Relaxed structures: VReB4

Films of VReB4 with (11-20) faces were cut to different thicknesses. Each has the bulk's composition, and bare surfaces. The in-plane lattice was held at the bulk's, and all atoms relaxed.

The (11-20) surface of VReB4 (P-6m2), 4.3 Å film, relaxed in PBEsol (GPAW):
18
Lattice="7.5059 0 0 0 4.9396 0 0 0 15.8525" pbc="T T F"
B 1.574 0.875 6.534
B 5.932 0.875 6.534
Re 3.753 0.881 6.61
B 2.23 2.402 6.634
B 5.276 2.402 6.634
V 0 2.345 6.743
V 0 0.09 7.926
B 1.544 3.344 7.926
Re 3.753 3.324 7.926
B 5.962 3.344 7.926
B 2.191 4.928 7.926
B 5.315 4.928 7.926
V 0 2.345 9.109
Re 3.753 0.881 9.243
B 2.23 2.402 9.219
B 5.276 2.402 9.219
B 1.574 0.875 9.319
B 5.932 0.875 9.319

The (11-20) surface of VReB4 (P-6m2), 5.7 Å film, relaxed in PBEsol (GPAW):
24
Lattice="7.5059 0 0 0 4.9396 0 0 0 17.2787" pbc="T T F"
B 1.555 0.884 6.585
B 5.951 0.884 6.585
Re 3.753 0.897 6.695
V 0 2.345 6.711
B 2.22 2.386 6.666
B 5.285 2.386 6.666
V 0 0.054 7.877
B 1.517 3.323 7.888
Re 3.753 3.31 7.883
B 5.989 3.323 7.888
B 2.179 4.923 7.907
B 5.327 4.923 7.907
Re 3.753 0.84 9.395
B 1.517 0.853 9.391
B 5.989 0.853 9.391
V 0 2.524 9.401
B 2.179 2.453 9.371
B 5.327 2.453 9.371
Re 3.753 3.367 10.584
V 0 4.815 10.568
B 2.22 4.855 10.613
B 5.285 4.855 10.613
B 1.555 3.354 10.694
B 5.951 3.354 10.694

The (11-20) surface of VReB4 (P-6m2), 7.1 Å film, relaxed in PBEsol (GPAW):
30
Lattice="7.5059 0 0 0 4.9396 0 0 0 18.705" pbc="T T F"
B 1.564 0.878 6.551
Re 3.753 0.891 6.626
B 5.941 0.878 6.551
B 2.233 2.381 6.673
B 5.273 2.381 6.673
V 0 2.32 6.772
V 0 0.073 7.883
B 1.533 3.331 7.902
Re 3.753 3.315 7.917
B 5.973 3.331 7.902
B 2.195 4.935 7.906
B 5.311 4.935 7.906
B 1.538 0.814 9.352
Re 3.753 0.817 9.352
B 5.968 0.814 9.352
V 0 2.455 9.352
B 2.193 2.48 9.352
B 5.313 2.48 9.352
V 0 0.073 10.822
B 1.533 3.331 10.803
Re 3.753 3.315 10.788
B 5.973 3.331 10.803
B 2.195 4.935 10.799
B 5.311 4.935 10.799
V 0 2.32 11.933
B 2.233 2.381 12.032
B 5.273 2.381 12.032
Re 3.753 0.891 12.079
B 1.564 0.878 12.154
B 5.941 0.878 12.154

The (11-20) surface of VReB4 (P-6m2), 8.6 Å film, relaxed in PBEsol (GPAW):
36
Lattice="7.5059 0 0 0 4.9396 0 0 0 20.1312" pbc="T T F"
B 1.565 0.875 6.567
Re 3.753 0.886 6.626
B 5.94 0.875 6.567
B 2.239 2.382 6.668
B 5.267 2.382 6.668
V 0 2.329 6.764
V 0 0.071 7.893
B 1.536 3.328 7.889
Re 3.753 3.311 7.923
B 5.97 3.328 7.889
B 2.199 4.929 7.917
B 5.307 4.929 7.917
V 0 2.467 9.349
B 1.538 0.825 9.365
Re 3.753 0.825 9.363
B 5.968 0.825 9.365
B 2.193 2.475 9.356
B 5.313 2.475 9.356
B 2.193 0.005 10.775
B 5.313 0.005 10.775
B 1.538 3.294 10.766
Re 3.753 3.295 10.768
B 5.968 3.294 10.766
V 0 4.937 10.783
Re 3.753 0.841 12.208
B 1.536 0.859 12.242
B 5.97 0.859 12.242
V 0 2.541 12.239
B 2.199 2.459 12.214
B 5.307 2.459 12.214
V 0 4.798 13.367
Re 3.753 3.356 13.506
B 2.239 4.852 13.463
B 5.267 4.852 13.463
B 1.565 3.345 13.564
B 5.94 3.345 13.564
